Relaxed structures: HgAlSCl

Films of HgAlSCl with (11-20) faces were cut to different thicknesses. Each has the bulk's composition, and bare surfaces. Indices refer to the conventional cell of the ordered crystal (P3m1). The in-plane lattice was held at the bulk's, and all atoms relaxed.

HgAlSCl (P3m1), relaxed in PBEsol (doubtful: it relaxed to a cell whose proportions differ from the given one's by over 8%):
{"group": "P3m1", "cell": {"a": 3.576, "c": 9.385}, "sites": [["Al", "1b", "1/3", "2/3", 0.4377], ["Cl", "1b", "1/3", "2/3", 0.6596], ["Hg", "1a", 0, 0, 0.9898], ["S", "1c", "2/3", "1/3", 0.3302]]}

HgAlSCl (P3m1), relaxed in r2SCAN (doubtful: it relaxed to a cell whose proportions differ from the given one's by over 8%):
{"group": "P3m1", "cell": {"a": 3.615, "c": 9.544}, "sites": [["Al", "1b", "1/3", "2/3", 0.4382], ["Cl", "1b", "1/3", "2/3", 0.656], ["Hg", "1a", 0, 0, 0.9864], ["S", "1c", "2/3", "1/3", 0.3368]]}

HgAlSCl (P3m1), relaxed in r2SCAN+D3(BJ)-ATM (doubtful: it relaxed to a cell whose proportions differ from the given one's by over 8%):
{"group": "P3m1", "cell": {"a": 3.595, "c": 9.322}, "sites": [["Al", "1b", "1/3", "2/3", 0.4373], ["Cl", "1b", "1/3", "2/3", 0.6602], ["Hg", "1a", 0, 0, 0.987], ["S", "1c", "2/3", "1/3", 0.3328]]}

The (11-20) surface of HgAlSCl (P3m1), 3.6 Å film, relaxed in HSE06:
8
Lattice="10.4516 0 0 0 6.2907 0 0 0 14.8136" pbc="T T F"
S 6.576 4.601 6.189
Cl 4.329 1.456 6.269
Hg 0.003 3.142 6.643
Al 5.634 3.029 7.407
Al 5.634 6.174 7.407
Hg 0.003 6.287 8.171
Cl 4.329 4.601 8.545
S 6.576 1.456 8.625

The (11-20) surface of HgAlSCl (P3m1), 3.6 Å film, relaxed in PBEsol:
8
Lattice="9.3872 0 0 0 6.1939 0 0 0 14.8136" pbc="T T F"
S 6.085 4.593 6.164
Cl 3.812 1.495 6.27
Hg 9.219 2.908 7.042
Al 5.128 3.044 7.405
Al 5.128 6.141 7.408
Hg 9.219 6.005 7.772
Cl 3.812 4.592 8.543
S 6.085 1.496 8.65

The (11-20) surface of HgAlSCl (P3m1), 3.6 Å film, relaxed in r2SCAN:
8
Lattice="9.548 0 0 0 6.2613 0 0 0 14.8136" pbc="T T F"
S 6.13 4.659 6.19
Cl 3.854 1.526 6.277
Hg 9.503 2.892 6.909
Al 5.172 3.093 7.406
Al 5.172 6.224 7.408
Hg 9.503 6.023 7.905
Cl 3.854 4.657 8.536
S 6.13 1.529 8.624

The (11-20) surface of HgAlSCl (P3m1), 3.6 Å film, relaxed in r2SCAN+D3(BJ)-ATM:
8
Lattice="9.3211 0 0 0 6.2276 0 0 0 14.8136" pbc="T T F"
S 6.002 4.663 6.184
Cl 3.728 1.546 6.277
Hg 9.299 2.79 6.915
Al 5.045 3.105 7.405
Al 5.045 6.219 7.408
Hg 9.299 5.904 7.898
Cl 3.728 4.66 8.537
S 6.002 1.55 8.63

The (11-20) surface of HgAlSCl (P3m1), 5.4 Å film, relaxed in HSE06:
12
Lattice="10.4516 0 0 0 6.2907 0 0 0 16.6273" pbc="T T F"
Cl 4.828 1.723 5.145
S 6.301 4.934 6.351
Hg 10.444 0.891 6.5
Al 5.529 0.651 6.788
Cl 3.821 0.448 8.314
S 6.863 1.781 8.314
Al 6.654 4.074 8.314
Hg 9.44 4.545 8.314
Al 5.529 0.651 9.839
Hg 10.444 0.891 10.127
S 6.301 4.934 10.276
Cl 4.828 1.723 11.482

The (11-20) surface of HgAlSCl (P3m1), 5.4 Å film, relaxed in PBEsol:
12
Lattice="9.3872 0 0 0 6.1939 0 0 0 16.6273" pbc="T T F"
Cl 4.213 1.701 5.158
S 5.682 4.786 6.325
Hg 9.381 0.979 6.681
Al 4.931 0.604 6.785
Cl 3.22 0.406 8.314
S 6.298 1.69 8.314
Al 6.075 3.982 8.314
Hg 8.725 4.609 8.314
Al 4.931 0.604 9.843
Hg 9.381 0.979 9.946
S 5.682 4.786 10.302
Cl 4.213 1.701 11.469

The (11-20) surface of HgAlSCl (P3m1), 5.4 Å film, relaxed in r2SCAN:
12
Lattice="9.548 0 0 0 6.2613 0 0 0 16.6273" pbc="T T F"
Cl 4.27 1.702 5.158
S 5.818 4.893 6.344
Hg 9.533 1 6.638
Al 5.008 0.623 6.78
Cl 3.307 0.377 8.314
S 6.329 1.755 8.314
Al 6.173 4.045 8.314
Hg 8.913 4.508 8.314
Al 5.008 0.623 9.847
Hg 9.533 1 9.99
S 5.818 4.893 10.284
Cl 4.27 1.702 11.469

The (11-20) surface of HgAlSCl (P3m1), 5.4 Å film, relaxed in r2SCAN+D3(BJ)-ATM:
12
Lattice="9.3211 0 0 0 6.2276 0 0 0 16.6273" pbc="T T F"
Cl 4.102 1.697 5.178
S 5.711 4.862 6.338
Hg 9.317 1.042 6.641
Al 4.871 0.611 6.779
Cl 3.18 0.322 8.314
S 6.183 1.742 8.314
Al 6.054 4.026 8.314
Hg 8.801 4.46 8.314
Al 4.871 0.611 9.849
Hg 9.317 1.042 9.987
S 5.711 4.862 10.29
Cl 4.102 1.697 11.45

The (11-20) surface of HgAlSCl (P3m1), 9.1 Å film, relaxed in HSE06:
20
Lattice="10.4516 0 0 0 6.2907 0 0 0 20.2545" pbc="T T F"
Cl 5.082 1.049 4.837
Al 5.712 0.02 6.53
S 7.261 4.77 6.64
Hg 0.563 2.618 6.865
Cl 4.018 4.911 7.328
Al 5.892 3.823 8.04
S 6.075 1.568 8.261
Hg 10.407 5.789 8.363
Al 5.168 0.616 10.127
Cl 3.082 0.843 10.127
Hg 9.732 2.667 10.127
S 6.063 4.771 10.127
Hg 10.407 5.789 11.891
S 6.075 1.568 11.993
Al 5.892 3.823 12.215
Cl 4.018 4.911 12.927
Hg 0.563 2.618 13.39
S 7.261 4.77 13.615
Al 5.712 0.02 13.725
Cl 5.082 1.049 15.418

The (11-20) surface of HgAlSCl (P3m1), 9.1 Å film, relaxed in PBEsol:
20
Lattice="9.3872 0 0 0 6.1939 0 0 0 20.2545" pbc="T T F"
Cl 4.306 1.094 4.976
S 6.677 4.66 6.5
Al 5.12 0.014 6.562
Hg 0.144 2.335 7.237
Cl 3.498 4.809 7.509
Al 5.446 3.738 8.051
S 5.769 1.501 8.26
Hg 9.232 5.724 8.509
Al 4.806 0.611 10.127
Cl 2.732 0.997 10.127
Hg 8.773 3.041 10.127
S 5.752 4.696 10.127
Hg 9.232 5.724 11.745
S 5.769 1.501 11.995
Al 5.446 3.738 12.204
Cl 3.498 4.809 12.746
Hg 0.144 2.335 13.017
Al 5.12 0.014 13.693
S 6.677 4.66 13.755
Cl 4.306 1.094 15.278

The (11-20) surface of HgAlSCl (P3m1), 9.1 Å film, relaxed in r2SCAN:
20
Lattice="9.548 0 0 0 6.2613 0 0 0 20.2545" pbc="T T F"
Cl 4.427 1.084 4.92
Al 5.182 0.022 6.54
S 6.724 4.729 6.529
Hg 0.465 2.463 7.13
Cl 3.538 4.879 7.444
Al 5.462 3.798 8.039
S 5.733 1.549 8.244
Hg 9.449 5.754 8.473
Al 4.836 0.631 10.127
Cl 2.758 0.978 10.127
Hg 8.926 2.805 10.127
S 5.72 4.75 10.127
Hg 9.449 5.754 11.781
S 5.733 1.549 12.011
Al 5.462 3.798 12.215
Cl 3.538 4.879 12.811
Hg 0.465 2.463 13.124
Al 5.182 0.022 13.714
S 6.724 4.729 13.726
Cl 4.427 1.084 15.334

The (11-20) surface of HgAlSCl (P3m1), 9.1 Å film, relaxed in r2SCAN+D3(BJ)-ATM:
20
Lattice="9.3211 0 0 0 6.2276 0 0 0 20.2545" pbc="T T F"
Cl 4.184 1.117 5.003
S 6.558 4.704 6.488
Al 5.021 0.032 6.566
Hg 0.477 2.366 7.126
Cl 3.409 4.848 7.52
Al 5.354 3.776 8.047
S 5.678 1.539 8.244
Hg 9.211 5.712 8.495
Al 4.778 0.637 10.127
Cl 2.709 1.042 10.127
Hg 8.791 2.816 10.127
S 5.664 4.728 10.127
Hg 9.211 5.712 11.759
S 5.678 1.539 12.011
Al 5.354 3.776 12.208
Cl 3.409 4.848 12.734
Hg 0.477 2.366 13.128
Al 5.021 0.032 13.689
S 6.558 4.704 13.766
Cl 4.184 1.117 15.252
